Relaxed structures: Sn3Ge3N8

In Sn3Ge3N8, one N atom in 16 (next to 1 Ge and 2 Sn) was replaced by C, O or S. All runs used one cell of 28 atoms, in which the atoms and the lattice relaxed.

Sn3Ge3N8 (P-6), relaxed in r2SCAN (VASP):
{"group": "P-6", "cell": {"a": 8.443, "c": 3.25}, "sites": [["Ge", "3j", 0.4196, 0.1689, 0], ["N", "1d", "1/3", "2/3", 0.5], ["N", "1e", "2/3", "1/3", 0], ["N", "3j", 0.0001, 0.7067, 0], ["N", "3k", 0.3611, 0.0368, 0.5], ["Sn", "3k", 0.1578, 0.7637, 0.5]]}

C substituting for N (next to 1 Ge and 2 Sn) in Sn3Ge3N8 (P-6), 1 in 16, spin-polarized, relaxed in r2SCAN (VASP):
28
Lattice="0 0 -6.5272 4.2862 -7.3057 0 -4.229 -7.2725 0" pbc="T T T"
N 1.257 -11.976 -4.901
N -2.486 -9.665 -4.884
N 1.324 -7.541 -4.886
Sn -1.545 -6.131 -4.894
Sn 1.913 -5.553 -4.89
N 0.017 -4.85 -4.87
Sn -0.282 -2.849 -4.87
Ge 0.394 -11.539 -3.264
N 0.066 -9.727 -3.264
Ge -1.671 -9.116 -3.264
Ge 1.46 -8.52 -3.264
N -1.741 -7.283 -3.264
N 3.022 -5.164 -3.264
N -1.21 -2.091 -3.264
N 0.017 -4.85 -1.657
Sn -0.282 -2.849 -1.657
N 1.257 -11.976 -1.626
N -2.486 -9.665 -1.643
N 1.324 -7.541 -1.642
Sn -1.545 -6.131 -1.634
Sn 1.913 -5.553 -1.637
Ge 0.378 -11.545 0
N 0.018 -9.736 0
C 3.016 -9.455 0
Ge -1.71 -9.123 0
Ge 1.376 -8.502 0
N -1.721 -7.286 0
N 3.013 -5.182 0

C substituting for N (next to 1 Ge and 2 Sn) in Sn3Ge3N8 (P-6), 1 in 16, spin-polarized, relaxed in PBEsol (VASP):
28
Lattice="0 0 -6.5161 4.276 -7.2665 0 -4.222 -7.2352 0" pbc="T T T"
N 1.305 -11.898 -4.892
N -2.486 -9.685 -4.875
N 1.26 -7.458 -4.877
Sn -1.511 -6.132 -4.885
Sn 1.923 -5.477 -4.882
N 0.016 -4.815 -4.857
Sn -0.319 -2.823 -4.863
N -1.159 -12.408 -3.258
Ge 0.43 -11.484 -3.258
N 0.068 -9.679 -3.258
N 3.072 -9.278 -3.258
Ge -1.68 -9.106 -3.258
Ge 1.434 -8.44 -3.258
N -1.793 -7.274 -3.258
N 0.016 -4.815 -1.66
Sn -0.319 -2.823 -1.653
N 1.305 -11.898 -1.624
N -2.486 -9.685 -1.641
N 1.26 -7.458 -1.639
Sn -1.511 -6.132 -1.632
Sn 1.923 -5.477 -1.634
N -1.165 -12.428 0
Ge 0.417 -11.486 0
N 0.016 -9.687 0
C 2.992 -9.366 0
Ge -1.721 -9.112 0
Ge 1.349 -8.424 0
N -1.771 -7.275 0

O substituting for N (next to 1 Ge and 2 Sn) in Sn3Ge3N8 (P-6), 1 in 16, relaxed in r2SCAN (VASP):
28
Lattice="0 0 -6.4975 4.2585 -7.3519 0 -4.2543 -7.3497 0" pbc="T T T"
N 1.228 -12.042 -4.881
N -2.551 -9.723 -4.866
N 1.375 -7.625 -4.866
Sn -1.579 -6.182 -4.871
Sn 1.91 -5.612 -4.868
N 0.004 -4.917 -4.856
Sn -0.301 -2.915 -4.89
N -1.236 -12.541 -3.249
Ge 0.352 -11.615 -3.249
N 0.019 -9.798 -3.249
Ge -1.726 -9.177 -3.249
Ge 1.433 -8.614 -3.249
N -1.763 -7.343 -3.249
N -1.224 -2.172 -3.249
N 1.228 -12.042 -1.617
N -2.551 -9.723 -1.631
N 1.375 -7.625 -1.631
Sn -1.579 -6.182 -1.626
Sn 1.91 -5.612 -1.63
N 0.004 -4.917 -1.641
Sn -0.301 -2.915 -1.608
Ge 0.339 -11.627 0
N -0.023 -9.814 0
O 2.876 -9.495 0
Ge -1.765 -9.2 0
Ge 1.279 -8.534 0
N -1.676 -7.358 0
N 3.008 -5.204 0

O substituting for N (next to 1 Ge and 2 Sn) in Sn3Ge3N8 (P-6), 1 in 16, relaxed in PBEsol (VASP):
28
Lattice="0 0 -6.4842 4.2475 -7.3421 0 -4.2124 -7.322 0" pbc="T T T"
N 1.328 -11.969 -4.871
N -2.526 -9.784 -4.858
N 1.318 -7.557 -4.851
Sn -1.541 -6.208 -4.859
Sn 1.933 -5.556 -4.857
Sn -0.356 -2.925 -4.878
N 0.014 -4.913 -4.84
N -1.13 -12.553 -3.242
Ge 0.425 -11.573 -3.242
N 0.036 -9.77 -3.242
N 3.039 -9.435 -3.242
Ge -1.724 -9.197 -3.242
Ge 1.418 -8.551 -3.242
N -1.827 -7.361 -3.242
N 1.328 -11.969 -1.613
N -2.526 -9.784 -1.626
N 1.318 -7.557 -1.633
Sn -1.541 -6.208 -1.625
Sn 1.933 -5.556 -1.628
N 0.014 -4.913 -1.644
Sn -0.356 -2.925 -1.607
N -1.145 -12.561 0
Ge 0.413 -11.587 0
N 0.006 -9.787 0
O 2.91 -9.362 0
Ge -1.753 -9.222 0
Ge 1.27 -8.467 0
N -1.717 -7.376 0

S substituting for N (next to 1 Ge and 2 Sn) in Sn3Ge3N8 (P-6), 1 in 16, relaxed in r2SCAN (VASP):
28
Lattice="0 0 -6.604 4.329 -7.2219 0 -4.3469 -7.2368 0" pbc="T T T"
N 1.205 -12.003 -4.975
N -0.014 -4.789 -4.976
N -2.575 -9.64 -4.906
N 1.177 -7.43 -4.876
Sn -1.537 -6.128 -4.946
Sn 1.919 -5.475 -4.94
Sn -0.263 -2.802 -4.881
Ge 0.354 -11.555 -3.302
N 0.026 -9.728 -3.302
N 3.033 -9.31 -3.302
Ge -1.716 -9.11 -3.302
Ge 1.374 -8.465 -3.302
N -1.786 -7.268 -3.302
N 3.058 -5.168 -3.302
N -2.575 -9.64 -1.698
N 1.177 -7.43 -1.728
Sn -1.537 -6.128 -1.658
Sn 1.919 -5.475 -1.664
Sn -0.263 -2.802 -1.723
N 1.205 -12.003 -1.629
N -0.014 -4.789 -1.628
Ge 0.345 -11.552 0
N -0.064 -9.754 0
Ge -1.834 -9.235 0
S 3.289 -8.591 0
Ge 0.736 -8.114 0
N -1.244 -7.375 0
N 3.009 -5.105 0

S substituting for N (next to 1 Ge and 2 Sn) in Sn3Ge3N8 (P-6), 1 in 16, relaxed in PBEsol (VASP):
28
Lattice="0 0 -6.5902 4.3224 -7.2078 0 -4.3235 -7.2125 0" pbc="T T T"
N 1.26 -11.949 -4.962
N -0.018 -4.775 -4.967
N -2.562 -9.682 -4.898
N 1.156 -7.374 -4.864
Sn -1.514 -6.139 -4.93
Sn 1.927 -5.414 -4.929
Sn -0.299 -2.793 -4.881
Ge 0.397 -11.519 -3.295
N 0.04 -9.696 -3.295
N 3.034 -9.242 -3.295
Ge -1.713 -9.12 -3.295
Ge 1.369 -8.412 -3.295
N -1.837 -7.279 -3.295
N 3.089 -5.18 -3.295
N -2.562 -9.682 -1.692
N 1.156 -7.374 -1.727
Sn -1.514 -6.139 -1.66
Sn 1.927 -5.414 -1.661
Sn -0.299 -2.793 -1.709
N 1.26 -11.949 -1.629
N -0.018 -4.775 -1.623
Ge 0.391 -11.522 0
N -0.041 -9.731 0
Ge -1.82 -9.247 0
S 3.281 -8.517 0
Ge 0.744 -8.08 0
N -1.247 -7.383 0
N 3.042 -5.12 0
